Relaxed structures: W3MoSi8

Biaxial strain was applied to W3MoSi8 in the (010) plane. Positive strain is tensile. Indices refer to the conventional cell of the ordered crystal (P2/m). On the tetragonal axes of the simpler crystal in which Mo and W aren't told apart, (010) is of the type {110}. The atoms and the rest of the lattice relaxed, so that the only stress is the imposed one.

W3MoSi8 (P2/m), -1.2% biaxial strain in the (010) plane, relaxed in PBEsol:
{"group": "P2/m", "cell": {"a": 4.461, "b": 4.544, "c": 7.739, "beta": 90.14}, "sites": [["Mo", "1f", 0, 0.5, 0.5], ["Si", "2m", 0.2481, 0, 0.5825], ["Si", "2m", 0.2515, 0, 0.917], ["Si", "2n", 0.0012, 0.5, 0.1678], ["Si", "2n", 0.4982, 0.5, 0.3334], ["W", "1e", 0.5, 0.5, 0], ["W", "2m", 0.25, 0, 0.2503]]}

W3MoSi8 (P2/m), -2.4% biaxial strain in the (010) plane, relaxed in PBEsol:
{"group": "P2/m", "cell": {"a": 4.407, "b": 4.564, "c": 7.645, "beta": 90.14}, "sites": [["Mo", "1f", 0, 0.5, 0.5], ["Si", "2m", 0.2485, 0, 0.5826], ["Si", "2m", 0.251, 0, 0.9169], ["Si", "2n", 0.0007, 0.5, 0.1677], ["Si", "2n", 0.4986, 0.5, 0.3336], ["W", "1e", 0.5, 0.5, 0], ["W", "2m", 0.25, 0, 0.2503]]}

W3MoSi8 (P2/m), -3.6% biaxial strain in the (010) plane, relaxed in PBEsol:
{"group": "P2/m", "cell": {"a": 4.353, "b": 4.584, "c": 7.551, "beta": 90.14}, "sites": [["Mo", "1f", 0, 0.5, 0.5], ["Si", "2m", 0.2489, 0, 0.5828], ["Si", "2m", 0.2507, 0, 0.9168], ["Si", "2n", 0.0004, 0.5, 0.1677], ["Si", "2n", 0.499, 0.5, 0.3338], ["W", "1e", 0.5, 0.5, 0], ["W", "2m", 0.2501, 0, 0.2503]]}

W3MoSi8 (P2/m), -3.6% biaxial strain in the (010) plane, other dimensions held, relaxed in PBEsol:
{"group": "P2/m", "cell": {"a": 4.353, "b": 4.525, "c": 7.551, "beta": 90.14}, "sites": [["Mo", "1f", 0, 0.5, 0.5], ["Si", "2m", 0.249, 0, 0.5828], ["Si", "2m", 0.2505, 0, 0.9167], ["Si", "2n", 0.0002, 0.5, 0.1676], ["Si", "2n", 0.4992, 0.5, 0.3339], ["W", "1e", 0.5, 0.5, 0], ["W", "2m", 0.2501, 0, 0.2503]]}
